Relaxed structures from a DFT study of Sr on C's site in C (Fd-3m)

They can include metastable forms and reference structures, such as a clean host or a free molecule. Learned potentials proposed many of the starting structures, and made any amorphous part.

A periodic cell (C127Sr, charge +1, net moment 3 μB), relaxed in DD-RSH-CAM:
128
Lattice="7.1195 -7.1195 0 7.1195 0 7.1195 0 -7.1195 7.1195" pbc="T T T"
C 4.864 -3.964 1.342
C 3.149 -2.251 1.338
C 1.616 -0.702 1.598
C 6.405 -5.465 1.652
C 3.991 -4.885 2.235
C 2.23 -3.124 2.231
C 7.587 -8.487 2.265
C 5.746 -6.636 2.28
C 6.687 -7.548 3.128
C 8.453 -5.78 3.131
C 3.116 -4.002 3.118
C 1.341 -2.25 3.148
C 4.9 -2.218 3.115
C 3.149 -0.441 3.148
C 4.864 -5.777 3.155
C 6.682 -3.959 3.16
C 7.565 -10.23 4.008
C 9.35 -8.453 4.022
C 5.79 -8.449 4.009
C 4.005 -6.671 4.011
C 7.569 -6.668 4.019
C 2.23 -4.888 3.995
C 5.783 -4.883 4.027
C 4.007 -3.111 4.008
C 6.682 -9.338 4.9
C 4.902 -7.559 4.9
C 8.46 -7.56 4.905
C 3.149 -5.781 4.869
C 6.679 -5.778 4.906
C 10.24 -5.782 4.901
C 1.341 -3.971 4.869
C 4.9 -4.004 4.902
C 8.46 -4.003 4.9
C 6.682 -2.263 4.856
C 3.116 -2.22 4.899
C 4.864 -0.445 4.862
C 7.587 -11.973 5.752
C 5.79 -10.229 5.79
C 9.35 -10.217 5.785
C 4.012 -8.451 5.787
C 11.11 -8.457 5.782
C 7.568 -8.448 5.791
C 2.266 -6.66 5.752
C 5.79 -6.671 5.791
C 9.347 -6.67 5.791
C 4.02 -4.888 5.786
C 7.569 -4.893 5.79
C 5.783 -3.129 5.781
C 1.616 -5.52 6.419
C 6.405 -0.756 6.365
C 6.687 -11.11 6.691
C 4.902 -9.339 6.68
C 8.46 -9.334 6.679
C 3.132 -7.556 6.683
C 6.681 -7.559 6.679
C 10.234 -7.561 6.677
C 4.906 -5.78 6.678
C 8.46 -5.781 6.679
C 12.017 -5.791 6.689
C 3.149 -3.971 6.679
C 6.679 -4.008 6.676
C 10.241 -4.003 6.679
C 4.863 -2.258 6.674
C 8.453 -2.234 6.678
C 12.864 -8.503 7.534
Sr 7.452 -13.79 7.568
C 5.745 -11.957 7.602
C 9.386 -11.973 7.558
C 4.005 -10.228 7.568
C 7.569 -10.22 7.571
C 11.124 -10.233 7.569
C 2.267 -8.487 7.579
C 5.79 -8.448 7.568
C 9.347 -8.448 7.569
C 4.017 -6.671 7.568
C 7.569 -6.67 7.568
C 11.121 -6.671 7.568
C 5.79 -4.893 7.569
C 9.347 -4.894 7.567
C 7.569 -3.121 7.565
C 12.017 -7.55 8.447
C 6.687 -2.231 8.445
C 8.453 -11.107 8.458
C 6.679 -9.333 8.46
C 10.241 -9.338 8.457
C 4.906 -7.561 8.458
C 8.46 -7.56 8.457
C 3.132 -5.785 8.453
C 6.68 -5.782 8.457
C 10.234 -5.78 8.459
C 4.902 -4.002 8.457
C 8.46 -4.008 8.457
C 11.131 -12.01 9.349
C 9.351 -10.226 9.35
C 12.909 -10.231 9.346
C 7.569 -8.448 9.346
C 11.132 -8.449 9.346
C 5.79 -6.67 9.346
C 9.347 -6.671 9.345
C 7.568 -4.894 9.345
C 9.386 -13.801 9.384
C 7.551 -11.951 9.407
C 5.783 -10.212 9.356
C 4.02 -8.453 9.351
C 10.241 -11.12 10.238
C 8.46 -9.339 10.236
C 12.024 -9.338 10.236
C 6.679 -7.563 10.23
C 10.241 -7.559 10.236
C 4.902 -5.782 10.237
C 8.46 -5.782 10.231
C 6.682 -4.003 10.236
C 11.124 -13.789 11.125
C 9.35 -12.009 11.132
C 12.909 -12.012 11.127
C 7.57 -10.23 11.128
C 11.131 -10.23 11.128
C 5.783 -8.458 11.11
C 9.351 -8.452 11.124
C 7.569 -6.674 11.117
C 12.024 -11.122 12.02
C 10.241 -9.341 12.018
C 8.453 -7.561 12.005
C 6.687 -5.793 12.008
C 7.55 -8.51 12.849
C 12.865 -13.825 12.856
C 11.132 -12.012 12.909
C 9.351 -10.235 12.906

A periodic cell (C127Sr, charge -1, net moment 1 μB), relaxed in DD-RSH-CAM:
128
Lattice="7.1195 -7.1195 0 7.1195 0 7.1195 0 -7.1195 7.1195" pbc="T T T"
C 4.86 -3.963 1.334
C 3.143 -2.248 1.315
C 1.573 -0.633 1.513
C 6.396 -5.434 1.681
C 7.615 -8.475 2.239
C 3.987 -4.886 2.231
C 2.229 -3.12 2.219
C 5.741 -6.625 2.287
C 6.693 -7.549 3.113
C 8.463 -5.785 3.116
C 3.109 -4.005 3.112
C 1.331 -2.243 3.127
C 4.895 -2.22 3.104
C 3.142 -0.431 3.13
C 4.86 -5.783 3.154
C 6.688 -3.962 3.155
C 7.575 -10.236 4
C 5.798 -8.451 3.998
C 9.348 -8.454 4.004
C 4.006 -6.673 4.006
C 7.573 -6.67 4.005
C 2.229 -4.898 3.997
C 5.782 -4.886 4.023
C 4.003 -3.116 4
C 6.688 -2.271 4.846
C 4.861 -0.45 4.848
C 6.687 -9.346 4.89
C 4.906 -7.565 4.89
C 8.462 -7.564 4.893
C 3.142 -5.801 4.871
C 6.682 -5.783 4.897
C 10.246 -5.788 4.892
C 1.331 -3.989 4.874
C 4.896 -4.012 4.897
C 8.466 -4.008 4.891
C 3.109 -2.228 4.889
C 7.615 -11.997 5.762
C 5.797 -10.238 5.786
C 9.348 -10.232 5.782
C 4.017 -8.455 5.782
C 7.571 -8.454 5.782
C 11.107 -8.466 5.77
C 2.267 -6.654 5.758
C 5.792 -6.676 5.783
C 9.349 -6.675 5.781
C 4.013 -4.898 5.782
C 7.572 -4.898 5.781
C 5.782 -3.139 5.77
C 6.397 -0.798 6.321
C 1.572 -5.601 6.488
C 6.692 -11.123 6.687
C 4.906 -9.347 6.671
C 8.462 -9.343 6.672
C 3.131 -7.566 6.671
C 6.683 -7.566 6.671
C 10.235 -7.568 6.668
C 4.905 -5.787 6.672
C 8.463 -5.786 6.67
C 12.023 -5.8 6.684
C 3.143 -3.985 6.685
C 6.682 -4.013 6.667
C 10.246 -4.008 6.672
C 4.86 -2.269 6.667
C 8.464 -2.234 6.669
C 9.387 -11.991 7.538
C 12.861 -8.522 7.51
Sr 7.272 -13.795 7.561
C 5.741 -11.95 7.61
C 4.006 -10.231 7.564
C 7.573 -10.231 7.567
C 11.126 -10.241 7.556
C 2.268 -8.481 7.582
C 5.792 -8.454 7.561
C 9.349 -8.455 7.561
C 4.014 -6.676 7.56
C 7.571 -6.676 7.56
C 11.123 -6.676 7.56
C 5.793 -4.899 7.56
C 9.349 -4.897 7.56
C 7.573 -3.122 7.554
C 10.246 -9.344 8.448
C 4.905 -7.565 8.449
C 12.022 -7.552 8.437
C 3.131 -5.786 8.45
C 6.683 -5.786 8.45
C 4.906 -4.006 8.449
C 8.462 -4.009 8.449
C 6.692 -2.23 8.434
C 8.464 -11.119 8.452
C 6.682 -9.339 8.453
C 8.463 -7.566 8.45
C 10.236 -5.784 8.453
C 11.137 -12.017 9.339
C 9.355 -10.232 9.34
C 12.917 -10.234 9.335
C 4.013 -8.454 9.338
C 7.572 -8.455 9.339
C 11.137 -8.452 9.336
C 5.793 -6.677 9.338
C 9.349 -6.677 9.34
C 7.571 -4.898 9.338
C 9.386 -13.818 9.363
C 7.56 -11.949 9.406
C 5.781 -10.213 9.35
C 10.248 -11.126 10.23
C 8.466 -9.345 10.229
C 12.03 -9.342 10.226
C 6.682 -7.569 10.224
C 10.246 -7.564 10.229
C 4.906 -5.787 10.231
C 8.462 -5.788 10.228
C 6.687 -4.006 10.23
C 11.125 -13.799 11.115
C 9.355 -12.016 11.122
C 12.917 -12.021 11.123
C 7.572 -10.236 11.12
C 11.138 -10.236 11.12
C 5.782 -8.466 11.098
C 9.355 -8.456 11.117
C 7.573 -6.683 11.115
C 12.03 -11.13 12.014
C 10.248 -9.346 12.01
C 8.463 -7.568 12.004
C 6.693 -5.803 12.008
C 12.861 -13.847 12.834
C 7.561 -8.522 12.834
C 11.137 -12.02 12.904
C 9.355 -10.24 12.9

A periodic cell (C127Sr, charge -2), relaxed in DD-RSH-CAM:
128
Lattice="7.1195 -7.1195 0 7.1195 0 7.1195 0 -7.1195 7.1195" pbc="T T T"
C 4.862 -3.97 1.324
C 3.145 -2.252 1.32
C 6.385 -5.479 1.638
C 1.607 -0.695 1.581
C 3.989 -4.89 2.228
C 2.227 -3.124 2.224
C 7.611 -8.489 2.257
C 5.739 -6.63 2.272
C 6.686 -7.553 3.114
C 4.862 -5.794 3.147
C 8.451 -5.79 3.112
C 3.111 -4.007 3.11
C 6.687 -3.971 3.147
C 1.326 -2.25 3.138
C 4.898 -2.221 3.108
C 3.144 -0.432 3.139
C 7.568 -10.234 4.002
C 9.347 -8.456 4.012
C 5.79 -8.45 4
C 4.003 -6.671 4.003
C 7.565 -6.672 4.006
C 2.227 -4.894 3.993
C 5.779 -4.889 4.018
C 4.003 -3.115 4.002
C 6.678 -9.345 4.892
C 4.898 -7.564 4.891
C 8.457 -7.564 4.896
C 3.145 -5.798 4.865
C 6.676 -5.783 4.897
C 10.238 -5.786 4.892
C 1.326 -3.979 4.867
C 4.898 -4.009 4.897
C 8.456 -4.005 4.892
C 6.687 -2.259 4.858
C 3.111 -2.223 4.895
C 4.863 -0.436 4.858
C 7.612 -11.979 5.747
C 2.267 -6.64 5.747
C 5.79 -10.237 5.787
C 9.347 -10.225 5.781
C 4.008 -8.453 5.785
C 7.565 -8.453 5.784
C 11.108 -8.46 5.777
C 5.787 -6.675 5.784
C 9.343 -6.675 5.783
C 4.015 -4.893 5.78
C 7.565 -4.896 5.784
C 5.78 -3.13 5.777
C 1.61 -5.534 6.422
C 6.387 -0.751 6.368
C 6.686 -11.124 6.684
C 4.898 -9.346 6.674
C 8.457 -9.341 6.673
C 3.123 -7.561 6.676
C 6.677 -7.565 6.672
C 10.231 -7.566 6.671
C 4.901 -5.785 6.672
C 8.457 -5.785 6.672
C 12.018 -5.796 6.683
C 3.145 -3.978 6.685
C 6.676 -4.009 6.67
C 10.238 -4.005 6.674
C 4.863 -2.26 6.682
C 8.451 -2.225 6.677
C 9.386 -11.979 7.527
C 12.859 -8.502 7.518
Sr 7.469 -13.793 7.559
C 5.739 -11.966 7.607
C 4.003 -10.233 7.567
C 7.565 -10.232 7.565
C 11.123 -10.236 7.557
C 2.266 -8.49 7.596
C 5.787 -8.454 7.563
C 9.343 -8.454 7.562
C 4.01 -6.675 7.562
C 7.565 -6.675 7.562
C 11.121 -6.675 7.562
C 5.787 -4.896 7.562
C 9.343 -4.896 7.562
C 7.565 -3.118 7.56
C 8.451 -11.125 8.447
C 12.018 -7.554 8.441
C 3.123 -5.789 8.448
C 6.686 -2.226 8.441
C 6.676 -9.34 8.454
C 10.238 -9.345 8.451
C 4.901 -7.565 8.452
C 8.457 -7.565 8.453
C 6.677 -5.785 8.452
C 10.231 -5.784 8.454
C 4.898 -4.004 8.451
C 8.457 -4.008 8.452
C 11.127 -12.017 9.339
C 5.78 -10.22 9.348
C 9.343 -10.235 9.34
C 12.909 -10.232 9.337
C 4.015 -8.456 9.344
C 7.565 -8.454 9.341
C 11.128 -8.451 9.338
C 5.787 -6.675 9.341
C 9.343 -6.675 9.341
C 7.565 -4.896 9.341
C 9.385 -13.829 9.377
C 7.532 -11.968 9.388
C 10.237 -11.126 10.23
C 8.456 -9.345 10.232
C 12.021 -9.341 10.229
C 6.676 -7.566 10.228
C 10.238 -7.564 10.232
C 4.898 -5.786 10.233
C 8.457 -5.785 10.229
C 6.679 -4.004 10.233
C 11.122 -13.798 11.12
C 9.343 -12.016 11.121
C 12.91 -12.019 11.125
C 7.559 -10.235 11.122
C 11.127 -10.235 11.122
C 5.78 -8.46 11.107
C 9.343 -8.453 11.123
C 7.565 -6.677 11.119
C 12.021 -11.128 12.015
C 10.237 -9.344 12.013
C 8.451 -7.56 12.012
C 6.687 -5.796 12.011
C 12.859 -13.84 12.853
C 11.128 -12.018 12.906
C 9.343 -10.234 12.904
C 7.532 -8.501 12.856

A periodic cell (C127Sr, charge +4, net moment 2 μB), relaxed in DD-RSH-CAM:
128
Lattice="7.1195 -7.1195 0 7.1195 0 7.1195 0 -7.1195 7.1195" pbc="T T T"
C 3.155 -2.264 1.348
C 4.855 -3.964 1.36
C 1.642 -0.742 1.626
C 6.361 -5.464 1.651
C 3.982 -4.887 2.23
C 2.231 -3.133 2.227
C 7.574 -8.488 2.254
C 5.753 -6.661 2.256
C 6.685 -7.555 3.13
C 8.445 -5.795 3.13
C 3.111 -4.005 3.113
C 1.352 -2.261 3.148
C 4.894 -2.222 3.11
C 4.855 -5.758 3.153
C 6.647 -3.964 3.154
C 3.154 -0.46 3.152
C 7.553 -10.234 4.002
C 5.783 -8.457 4.004
C 9.35 -8.459 4.02
C 4.007 -6.687 4
C 7.563 -6.675 4.017
C 2.23 -4.89 3.985
C 5.778 -4.888 4.024
C 4.004 -3.115 4.002
C 6.678 -9.342 4.895
C 4.901 -7.563 4.895
C 8.456 -7.566 4.902
C 3.155 -5.77 4.853
C 6.675 -5.784 4.902
C 10.232 -5.786 4.896
C 1.352 -3.969 4.857
C 4.894 -4.008 4.895
C 8.455 -4.01 4.896
C 6.647 -2.266 4.851
C 3.111 -2.225 4.892
C 4.855 -0.472 4.852
C 2.267 -6.665 5.745
C 7.574 -11.981 5.751
C 5.782 -10.232 5.78
C 9.35 -10.217 5.778
C 4.009 -8.457 5.779
C 7.564 -8.452 5.785
C 11.102 -8.463 5.775
C 5.788 -6.676 5.786
C 9.341 -6.674 5.785
C 4.023 -4.89 5.778
C 7.565 -4.899 5.786
C 5.777 -3.137 5.775
C 1.642 -5.488 6.379
C 6.361 -0.766 6.354
C 4.855 -2.266 6.645
C 6.684 -11.106 6.682
C 4.901 -9.342 6.673
C 8.457 -9.336 6.671
C 3.137 -7.557 6.68
C 6.678 -7.564 6.673
C 10.225 -7.566 6.672
C 4.905 -5.784 6.671
C 8.455 -5.787 6.674
C 11.997 -5.795 6.683
C 3.155 -3.966 6.657
C 6.675 -4.015 6.672
C 10.233 -4.009 6.673
C 8.446 -2.244 6.682
C 12.871 -8.491 7.549
Sr 7.542 -13.794 7.562
C 5.752 -11.978 7.575
C 9.387 -11.975 7.553
C 4.007 -10.237 7.55
C 7.563 -10.219 7.562
C 11.127 -10.232 7.574
C 2.268 -8.494 7.571
C 5.788 -8.451 7.561
C 9.341 -8.452 7.563
C 4.022 -6.675 7.562
C 7.564 -6.675 7.562
C 11.11 -6.675 7.562
C 5.788 -4.898 7.563
C 9.341 -4.898 7.561
C 7.564 -3.131 7.562
C 8.446 -11.105 8.442
C 11.997 -7.555 8.441
C 3.137 -5.792 8.444
C 6.684 -2.244 8.442
C 6.675 -9.334 8.453
C 10.233 -9.341 8.451
C 4.906 -7.566 8.453
C 8.454 -7.563 8.45
C 6.678 -5.786 8.451
C 10.225 -5.784 8.453
C 4.901 -4.008 8.451
C 8.457 -4.014 8.453
C 11.128 -12.012 9.345
C 5.777 -10.213 9.349
C 9.346 -10.233 9.345
C 12.902 -10.237 9.344
C 4.023 -8.459 9.347
C 7.565 -8.451 9.339
C 11.122 -8.457 9.344
C 5.788 -6.674 9.339
C 9.341 -6.675 9.339
C 7.564 -4.898 9.339
C 9.386 -13.804 9.379
C 7.552 -11.978 9.377
C 10.236 -11.125 10.231
C 8.454 -9.34 10.228
C 12.017 -9.343 10.23
C 6.675 -7.565 10.222
C 10.232 -7.563 10.228
C 4.901 -5.786 10.229
C 8.457 -5.784 10.223
C 6.678 -4.008 10.229
C 11.126 -13.782 11.124
C 9.346 -12.012 11.122
C 12.902 -12.012 11.121
C 7.578 -10.235 11.122
C 11.125 -10.234 11.122
C 5.777 -8.462 11.1
C 9.346 -8.457 11.121
C 7.564 -6.675 11.107
C 12.017 -11.126 12.013
C 10.236 -9.344 12.013
C 8.445 -7.555 11.994
C 6.685 -5.795 11.995
C 12.873 -13.808 12.868
C 11.122 -12.013 12.9
C 9.346 -10.237 12.899
C 7.552 -8.491 12.866

A periodic cell (C127Sr, charge +3, net moment 1 μB), relaxed in DD-RSH-CAM:
128
Lattice="7.1195 -7.1195 0 7.1195 0 7.1195 0 -7.1195 7.1195" pbc="T T T"
C 3.152 -2.255 1.345
C 4.858 -3.96 1.361
C 1.628 -0.713 1.608
C 6.383 -5.445 1.673
C 3.985 -4.881 2.238
C 2.229 -3.126 2.231
C 7.584 -8.488 2.265
C 5.757 -6.646 2.272
C 6.69 -7.549 3.134
C 8.454 -5.783 3.137
C 3.111 -4 3.12
C 4.893 -2.216 3.114
C 4.858 -5.758 3.159
C 6.655 -3.957 3.162
C 1.342 -2.253 3.15
C 3.151 -0.447 3.152
C 7.562 -10.23 4.009
C 5.788 -8.45 4.01
C 9.348 -8.453 4.023
C 4.009 -6.679 4.008
C 7.569 -6.667 4.022
C 2.228 -4.888 3.994
C 5.779 -4.883 4.032
C 4.004 -3.111 4.008
C 6.682 -9.337 4.901
C 4.905 -7.56 4.901
C 8.46 -7.559 4.907
C 3.151 -5.775 4.864
C 6.679 -5.779 4.908
C 10.241 -5.782 4.903
C 1.342 -3.969 4.866
C 4.893 -4.006 4.903
C 8.46 -4.004 4.902
C 6.655 -2.265 4.855
C 3.11 -2.222 4.897
C 4.859 -0.463 4.858
C 7.585 -11.973 5.752
C 5.788 -10.229 5.788
C 9.348 -10.215 5.786
C 4.013 -8.452 5.787
C 11.105 -8.46 5.779
C 7.567 -8.447 5.792
C 2.27 -6.664 5.752
C 5.791 -6.671 5.792
C 9.346 -6.669 5.792
C 4.021 -4.889 5.787
C 7.569 -4.894 5.791
C 5.778 -3.135 5.78
C 6.383 -0.776 6.344
C 1.629 -5.51 6.409
C 6.69 -11.104 6.689
C 4.905 -9.338 6.679
C 8.46 -9.331 6.679
C 3.137 -7.556 6.683
C 6.681 -7.559 6.68
C 10.231 -7.562 6.677
C 4.907 -5.781 6.679
C 8.458 -5.782 6.679
C 12.01 -5.794 6.692
C 3.152 -3.966 6.672
C 6.678 -4.01 6.677
C 10.24 -4.006 6.68
C 4.858 -2.261 6.656
C 8.454 -2.24 6.681
C 12.876 -8.495 7.544
Sr 7.464 -13.791 7.568
C 5.756 -11.965 7.593
C 9.391 -11.972 7.561
C 4.009 -10.231 7.56
C 7.569 -10.217 7.571
C 11.128 -10.23 7.576
C 2.272 -8.489 7.575
C 5.791 -8.447 7.568
C 9.346 -8.447 7.569
C 4.021 -6.67 7.568
C 7.568 -6.671 7.568
C 11.117 -6.67 7.568
C 5.791 -4.894 7.569
C 9.346 -4.894 7.567
C 7.569 -3.125 7.565
C 12.01 -7.547 8.444
C 6.69 -2.237 8.447
C 8.455 -11.101 8.455
C 6.679 -9.331 8.459
C 10.241 -9.335 8.456
C 4.907 -7.56 8.458
C 8.459 -7.559 8.456
C 3.137 -5.785 8.453
C 6.681 -5.782 8.456
C 10.231 -5.779 8.459
C 4.905 -4.003 8.457
C 8.46 -4.01 8.457
C 11.133 -12.008 9.35
C 12.908 -10.232 9.348
C 4.021 -8.452 9.349
C 11.132 -8.45 9.348
C 7.569 -8.448 9.345
C 5.791 -6.67 9.345
C 9.346 -6.672 9.345
C 7.567 -4.894 9.344
C 9.389 -13.797 9.384
C 7.563 -11.96 9.398
C 5.778 -10.207 9.356
C 9.353 -10.226 9.351
C 10.242 -11.121 10.237
C 8.46 -9.337 10.235
C 12.024 -9.339 10.236
C 6.678 -7.562 10.228
C 10.24 -7.559 10.233
C 4.905 -5.781 10.236
C 8.46 -5.781 10.229
C 6.683 -4.004 10.235
C 11.128 -13.782 11.128
C 9.353 -12.007 11.133
C 12.908 -12.01 11.126
C 7.579 -10.23 11.128
C 11.131 -10.231 11.128
C 5.778 -8.459 11.104
C 9.353 -8.453 11.123
C 7.569 -6.674 11.114
C 12.024 -11.122 12.019
C 10.242 -9.34 12.018
C 8.454 -7.558 11.999
C 6.69 -5.792 12.002
C 12.877 -13.814 12.864
C 11.132 -12.01 12.908
C 9.353 -10.235 12.905
C 7.563 -8.501 12.858

A periodic cell (C127Sr, net moment 2 μB), relaxed in DD-RSH-CAM:
128
Lattice="7.1195 -7.1195 0 7.1195 0 7.1195 0 -7.1195 7.1195" pbc="T T T"
C 4.856 -3.963 1.34
C 3.139 -2.247 1.325
C 1.538 -0.623 1.507
C 6.396 -5.462 1.678
C 7.6 -8.476 2.245
C 3.986 -4.887 2.233
C 2.224 -3.12 2.223
C 5.742 -6.639 2.288
C 6.687 -7.555 3.12
C 8.458 -5.787 3.123
C 3.111 -4.002 3.112
C 1.329 -2.243 3.133
C 4.893 -2.22 3.111
C 3.137 -0.435 3.136
C 4.858 -5.783 3.156
C 6.682 -3.962 3.16
C 7.566 -10.232 4.003
C 5.791 -8.452 4.005
C 9.343 -8.452 4.01
C 4.001 -6.678 4.011
C 7.567 -6.671 4.011
C 2.229 -4.891 3.992
C 5.78 -4.888 4.026
C 4.002 -3.114 4.005
C 6.68 -9.344 4.897
C 4.901 -7.567 4.898
C 8.457 -7.563 4.899
C 3.146 -5.788 4.867
C 6.678 -5.784 4.903
C 10.24 -5.788 4.897
C 1.34 -3.975 4.865
C 4.898 -4.008 4.899
C 8.46 -4.008 4.898
C 6.683 -2.267 4.854
C 3.111 -2.221 4.893
C 4.859 -0.448 4.856
C 7.594 -11.976 5.746
C 5.789 -10.236 5.79
C 9.349 -10.221 5.781
C 4.011 -8.457 5.787
C 7.566 -8.452 5.787
C 11.107 -8.462 5.778
C 2.27 -6.672 5.753
C 5.788 -6.676 5.788
C 9.345 -6.675 5.787
C 4.018 -4.893 5.783
C 7.567 -4.897 5.788
C 5.78 -3.134 5.779
C 1.636 -5.524 6.414
C 6.406 -0.783 6.361
C 6.685 -11.116 6.693
C 4.9 -9.346 6.679
C 8.458 -9.339 6.676
C 3.128 -7.569 6.683
C 6.678 -7.565 6.677
C 10.232 -7.567 6.675
C 4.902 -5.786 6.676
C 8.458 -5.786 6.676
C 12.013 -5.797 6.688
C 3.147 -3.977 6.677
C 6.677 -4.012 6.674
C 10.24 -4.008 6.678
C 4.859 -2.264 6.675
C 8.459 -2.236 6.676
Sr 7.349 -13.707 7.475
C 12.864 -8.516 7.531
C 5.734 -11.954 7.617
C 9.389 -11.983 7.561
C 4 -10.231 7.569
C 7.568 -10.226 7.571
C 11.121 -10.24 7.566
C 2.259 -8.485 7.592
C 5.788 -8.453 7.566
C 9.345 -8.454 7.567
C 4.012 -6.676 7.566
C 7.567 -6.675 7.565
C 11.119 -6.676 7.567
C 5.788 -4.898 7.566
C 9.344 -4.897 7.565
C 7.567 -3.122 7.561
C 12.019 -7.554 8.445
C 6.686 -2.231 8.446
C 8.451 -11.118 8.458
C 6.676 -9.338 8.459
C 10.239 -9.344 8.456
C 4.901 -7.565 8.456
C 8.458 -7.565 8.455
C 3.127 -5.793 8.458
C 6.678 -5.787 8.455
C 10.231 -5.784 8.457
C 4.9 -4.008 8.456
C 8.457 -4.009 8.454
C 11.13 -12.017 9.346
C 9.349 -10.233 9.348
C 12.91 -10.235 9.343
C 4.01 -8.455 9.345
C 7.567 -8.454 9.344
C 11.133 -8.454 9.344
C 5.788 -6.676 9.343
C 9.345 -6.677 9.344
C 7.566 -4.897 9.343
C 9.376 -13.824 9.371
C 7.55 -11.957 9.412
C 5.777 -10.214 9.355
C 10.24 -11.127 10.237
C 8.459 -9.345 10.235
C 12.024 -9.344 10.234
C 6.676 -7.569 10.229
C 10.239 -7.566 10.234
C 4.899 -5.789 10.236
C 8.459 -5.786 10.229
C 6.681 -4.007 10.235
C 11.12 -13.799 11.121
C 9.347 -12.017 11.129
C 12.908 -12.019 11.126
C 7.567 -10.236 11.127
C 11.13 -10.237 11.126
C 5.778 -8.464 11.106
C 9.349 -8.458 11.123
C 7.568 -6.68 11.116
C 12.023 -11.13 12.02
C 10.241 -9.348 12.017
C 8.453 -7.568 12.007
C 6.686 -5.802 12.006
C 12.857 -13.845 12.848
C 7.553 -8.52 12.849
C 11.13 -12.019 12.909
C 9.348 -10.24 12.907

A periodic cell (C127Sr, charge +1, net moment 1 μB), relaxed in DD-RSH-CAM:
128
Lattice="7.1195 -7.1195 0 7.1195 0 7.1195 0 -7.1195 7.1195" pbc="T T T"
C 4.856 -3.956 1.349
C 3.144 -2.246 1.33
C 1.56 -0.633 1.519
C 6.383 -5.438 1.689
C 7.603 -8.474 2.25
C 3.985 -4.882 2.238
C 2.228 -3.118 2.228
C 5.745 -6.64 2.289
C 6.693 -7.55 3.126
C 8.461 -5.784 3.131
C 3.112 -3.998 3.119
C 1.337 -2.24 3.137
C 4.894 -2.215 3.114
C 3.142 -0.434 3.142
C 4.858 -5.772 3.162
C 6.676 -3.956 3.165
C 7.57 -10.229 4.006
C 9.347 -8.45 4.016
C 5.794 -8.45 4.008
C 4.007 -6.675 4.013
C 7.571 -6.667 4.018
C 2.231 -4.89 3.998
C 5.781 -4.882 4.033
C 4.004 -3.11 4.009
C 6.686 -9.34 4.9
C 4.906 -7.562 4.901
C 8.461 -7.56 4.904
C 3.148 -5.785 4.871
C 6.68 -5.779 4.907
C 10.244 -5.785 4.902
C 1.344 -3.974 4.872
C 4.895 -4.005 4.904
C 8.464 -4.005 4.901
C 6.678 -2.265 4.856
C 3.112 -2.22 4.896
C 4.859 -0.451 4.858
C 7.593 -11.978 5.756
C 5.792 -10.231 5.791
C 9.35 -10.219 5.787
C 4.016 -8.453 5.789
C 11.106 -8.459 5.781
C 7.57 -8.448 5.791
C 2.272 -6.668 5.756
C 5.792 -6.672 5.792
C 9.347 -6.67 5.79
C 4.019 -4.891 5.788
C 7.571 -4.894 5.791
C 5.782 -3.134 5.781
C 6.401 -0.782 6.35
C 1.621 -5.536 6.431
C 6.689 -11.11 6.694
C 4.905 -9.341 6.681
C 8.461 -9.335 6.68
C 3.136 -7.565 6.685
C 6.682 -7.561 6.68
C 10.233 -7.563 6.677
C 4.906 -5.783 6.679
C 8.46 -5.782 6.68
C 12.014 -5.792 6.692
C 3.148 -3.973 6.682
C 6.68 -4.01 6.677
C 10.245 -4.006 6.682
C 4.86 -2.262 6.672
C 8.464 -2.238 6.681
Sr 7.356 -13.722 7.523
C 12.867 -8.509 7.539
C 9.391 -11.979 7.563
C 5.739 -11.95 7.606
C 4.005 -10.227 7.57
C 7.57 -10.22 7.574
C 11.127 -10.235 7.571
C 2.269 -8.486 7.589
C 5.792 -8.448 7.569
C 9.348 -8.45 7.571
C 4.018 -6.673 7.569
C 7.57 -6.672 7.569
C 11.118 -6.671 7.569
C 5.792 -4.895 7.569
C 9.347 -4.893 7.568
C 7.571 -3.121 7.564
C 12.017 -7.549 8.446
C 6.693 -2.231 8.447
C 8.457 -11.107 8.46
C 6.679 -9.333 8.462
C 10.243 -9.338 8.457
C 4.906 -7.562 8.459
C 8.461 -7.561 8.458
C 3.134 -5.789 8.459
C 6.682 -5.783 8.458
C 10.233 -5.78 8.461
C 4.906 -4.004 8.459
C 8.461 -4.007 8.458
C 11.135 -12.012 9.349
C 12.913 -10.232 9.347
C 4.014 -8.451 9.348
C 11.136 -8.451 9.348
C 7.572 -8.45 9.347
C 5.792 -6.672 9.346
C 9.348 -6.673 9.347
C 7.57 -4.894 9.346
C 9.384 -13.815 9.376
C 7.564 -11.95 9.414
C 5.78 -10.207 9.359
C 9.356 -10.227 9.351
C 10.245 -11.123 10.239
C 8.463 -9.34 10.237
C 12.028 -9.34 10.237
C 6.68 -7.565 10.231
C 10.244 -7.561 10.236
C 4.905 -5.784 10.238
C 8.461 -5.783 10.233
C 6.686 -4.003 10.238
C 11.125 -13.792 11.124
C 9.355 -12.012 11.132
C 12.911 -12.014 11.128
C 7.575 -10.232 11.13
C 11.134 -10.232 11.128
C 5.782 -8.46 11.107
C 9.356 -8.455 11.124
C 7.571 -6.677 11.118
C 12.027 -11.124 12.02
C 10.246 -9.343 12.019
C 8.459 -7.563 12.004
C 6.691 -5.796 12.008
C 7.568 -8.516 12.849
C 12.864 -13.828 12.852
C 11.133 -12.013 12.91
C 9.356 -10.238 12.907
